Monoclinic CdMg4S2Te3 from first principles

CdMg4S2Te3 was built from CdZn4S2Te3 (Cm; itself made from ZnTe by substitution) by replacing Zn by Mg.

How was it computed?
Structure relaxed by r2SCAN in a DFT program. Also run on that structure: the hybrid HSE06. Relaxed separately: PBEsol.

Computing times, on virtual CPUs of a shared AMD EPYC server
Method | k-points | One run
r2SCAN | 6×6×6 | 3.8 min on 1 CPU
PBEsol | 6×6×6 | 1.9 min on 1 CPU
r2SCAN+rVV10 | 6×6×6 | 96 s on 1 CPU
HSE06 | 3×3×3 | 46 s on 2 CPUs
DD-PBE0 | 3×3×3 | 48 s on 2 CPUs
One run is the wall time to compute the 10-atom cell from scratch, at fixed geometry with those k-points, plus any analysis of its bands, orbitals and charges, which differs between methods. One run of DD-PBE0 leaves out the run for its permittivity.

Spin-orbit coupling is left out of the properties listed below, though the crystal holds Te. The formation energy's elemental references include the S8 molecule.

What does the calculation predict?
Property | Method and value
Band gap (eV) | r2SCAN gives 2.14, HSE06 gives 2.47, PBEsol gives 1.51
Formation energy (eV/atom) | r2SCAN gives −1.138, PBEsol gives −0.915
Volume per atom (Å³) | r2SCAN gives 29.25, PBEsol gives 28.80
Mean static permittivity | r2SCAN gives 7.8, PBEsol gives 8.5
Bulk modulus (GPa) | PBEsol gives 44
Harmonic-mean electron mass (m_e) | r2SCAN gives 0.228, PBEsol gives 0.183

In r2SCAN the valence edge is mainly Te p.

What is known of its stability?
At 0 K, r2SCAN finds no imaginary vibration at the zone centre.

Where are the atoms?
The crystal is monoclinic (Cm). Its primitive cell in fractional coordinates:
a, b, c = 4.373, 7.575, 9.664 Å; α, β, γ = 75.4°, 103.08°, 106.78°
S 0.6091 0.5468 0.6714
S 0.1944 0.3552 0.0335
Mg 0.6135 0.3223 0.9047
Mg 0.7855 0.8768 0.6943
Mg 0.1967 0.1273 0.2661
Mg 0.3829 0.6678 0.098
Cd 0.0166 0.5013 0.5318
Te 0.4033 0.9542 0.8525
Te 0.7976 0.1536 0.4415
Te 0.0005 0.7447 0.2562

Cd has 2 S at 2.61 and 2 Te at 2.82 to 2.83 Å.